Relaxed structures: VMoN2

One point defect at a time was put into VMoN2: N vacancy; Mo vacancy. The perfect cell has 32 atoms. Its lattice was held, and the atoms relaxed.

A neutral N vacancy in VMoN2 (P63/mmc), 32-atom cell, relaxed in LDA:
{"group": "P3m1", "cell": {"a": 5.559, "c": 10.749}, "sites": [["Mo", "1a", 0, 0, 0.2497], ["Mo", "1a", 0, 0, 0.7494], ["Mo", "3d", 0.0016, 0.5008, 0.2503], ["Mo", "3d", 0.5006, 0.0012, 0.7498], ["N", "1b", "1/3", "2/3", 0.6261], ["N", "1c", "2/3", "1/3", 0.1204], ["N", "1c", "2/3", "1/3", 0.3785], ["N", "3d", 0.1667, 0.3334, 0.3787], ["N", "3d", 0.1674, 0.3349, 0.1198], ["N", "3d", 0.331, 0.1655, 0.6204], ["N", "3d", 0.3345, 0.1672, 0.8783], ["V", "1a", 0, 0, 0.4998], ["V", "1a", 0, 0, 0.999], ["V", "3d", 0.0003, 0.5002, 0.5004], ["V", "3d", 0.507, 0.014, 0.0018]]}

A neutral Mo vacancy in VMoN2 (P63/mmc), 32-atom cell, relaxed in LDA:
{"group": "P-6m2", "cell": {"a": 5.559, "c": 10.749}, "sites": [["Mo", "1e", "2/3", "1/3", 0], ["Mo", "3j", 0.1653, 0.3307, 0], ["Mo", "3k", 0.1683, 0.3365, 0.5], ["N", "2g", 0, 0, 0.3747], ["N", "2h", "1/3", "2/3", 0.1279], ["N", "6n", 0.0047, 0.5023, 0.3683], ["N", "6n", 0.3341, 0.1671, 0.129], ["V", "2i", "2/3", "1/3", 0.2631], ["V", "6n", 0.1695, 0.339, 0.2514]]}
